Relaxed structures: TiSi2

A uniaxial stress strained TiSi2 along [010]. Positive strain is tensile. The atoms and the rest of the lattice relaxed, so that the only stress is the imposed one.

TiSi2 (Cmcm), -1% uniaxial strain along [010], relaxed in PBE (GPAW):
{"group": "Cmcm", "cell": {"a": 3.558, "b": 13.443, "c": 3.586}, "sites": [["Si", "4c", 0, 0.2497, 0.25], ["Si", "4c", 0, 0.4403, 0.75], ["Ti", "4c", 0, 0.1026, 0.75]]}

TiSi2 (Cmcm), -2% uniaxial strain along [010], relaxed in PBE (GPAW):
{"group": "Cmcm", "cell": {"a": 3.566, "b": 13.307, "c": 3.591}, "sites": [["Si", "4c", 0, 0.2497, 0.25], ["Si", "4c", 0, 0.4397, 0.75], ["Ti", "4c", 0, 0.1021, 0.75]]}

TiSi2 (Cmcm), -3% uniaxial strain along [010], relaxed in PBE (GPAW):
{"group": "Cmcm", "cell": {"a": 3.574, "b": 13.171, "c": 3.595}, "sites": [["Si", "4c", 0, 0.2497, 0.25], ["Si", "4c", 0, 0.4392, 0.75], ["Ti", "4c", 0, 0.1016, 0.75]]}

TiSi2 (Cmcm), -3% uniaxial strain along [010], other dimensions held, relaxed in PBE (GPAW):
{"group": "Cmcm", "cell": {"a": 3.551, "b": 13.171, "c": 3.582}, "sites": [["Si", "4c", 0, 0.2496, 0.25], ["Si", "4c", 0, 0.4392, 0.75], ["Ti", "4c", 0, 0.1016, 0.75]]}
